Relaxed structures: MnFe2Pt2Ni5

A uniaxial stress strained MnFe2Pt2Ni5 along [001]. Positive strain is tensile. The atoms and the rest of the lattice relaxed, so that the only stress is the imposed one.

MnFe2Pt2Ni5 (P4mm), -1.2% uniaxial strain along [001], spin-polarized, relaxed in PBEsol (VASP):
{"group": "P4mm", "cell": {"a": 2.629, "c": 17.132}, "sites": [["Fe", "1a", 0, 0, 0.2005], ["Fe", "1a", 0, 0, 0.6032], ["Mn", "1a", 0, 0, 0.7952], ["Ni", "1b", 0.5, 0.5, 0.1067], ["Ni", "1b", 0.5, 0.5, 0.2944], ["Ni", "1b", 0.5, 0.5, 0.51], ["Ni", "1b", 0.5, 0.5, 0.6977], ["Ni", "1b", 0.5, 0.5, 0.8911], ["Pt", "1a", 0, 0, 0.4021], ["Pt", "1a", 0, 0, 0.999]]}

MnFe2Pt2Ni5 (P4mm), -2.4% uniaxial strain along [001], spin-polarized, relaxed in PBEsol (VASP):
{"group": "P4mm", "cell": {"a": 2.644, "c": 16.924}, "sites": [["Fe", "1a", 0, 0, 0.2006], ["Fe", "1a", 0, 0, 0.6032], ["Mn", "1a", 0, 0, 0.7952], ["Ni", "1b", 0.5, 0.5, 0.107], ["Ni", "1b", 0.5, 0.5, 0.2941], ["Ni", "1b", 0.5, 0.5, 0.5103], ["Ni", "1b", 0.5, 0.5, 0.6977], ["Ni", "1b", 0.5, 0.5, 0.8908], ["Pt", "1a", 0, 0, 0.4022], ["Pt", "1a", 0, 0, 0.999]]}

MnFe2Pt2Ni5 (P4mm), -3.6% uniaxial strain along [001], spin-polarized, relaxed in PBEsol (VASP):
{"group": "P4mm", "cell": {"a": 2.659, "c": 16.716}, "sites": [["Fe", "1a", 0, 0, 0.2006], ["Fe", "1a", 0, 0, 0.6031], ["Mn", "1a", 0, 0, 0.7951], ["Ni", "1b", 0.5, 0.5, 0.1074], ["Ni", "1b", 0.5, 0.5, 0.2937], ["Ni", "1b", 0.5, 0.5, 0.5107], ["Ni", "1b", 0.5, 0.5, 0.6976], ["Ni", "1b", 0.5, 0.5, 0.8905], ["Pt", "1a", 0, 0, 0.4022], ["Pt", "1a", 0, 0, 0.999]]}

MnFe2Pt2Ni5 (P4mm), -3.6% uniaxial strain along [001], other dimensions held, spin-polarized, relaxed in PBEsol (VASP):
{"group": "P4mm", "cell": {"a": 2.616, "c": 16.716}, "sites": [["Fe", "1a", 0, 0, 0.2004], ["Fe", "1a", 0, 0, 0.6037], ["Mn", "1a", 0, 0, 0.7953], ["Ni", "1b", 0.5, 0.5, 0.1069], ["Ni", "1b", 0.5, 0.5, 0.2938], ["Ni", "1b", 0.5, 0.5, 0.5108], ["Ni", "1b", 0.5, 0.5, 0.6983], ["Ni", "1b", 0.5, 0.5, 0.89], ["Pt", "1a", 0, 0, 0.4023], ["Pt", "1a", 0, 0, 0.9986]]}
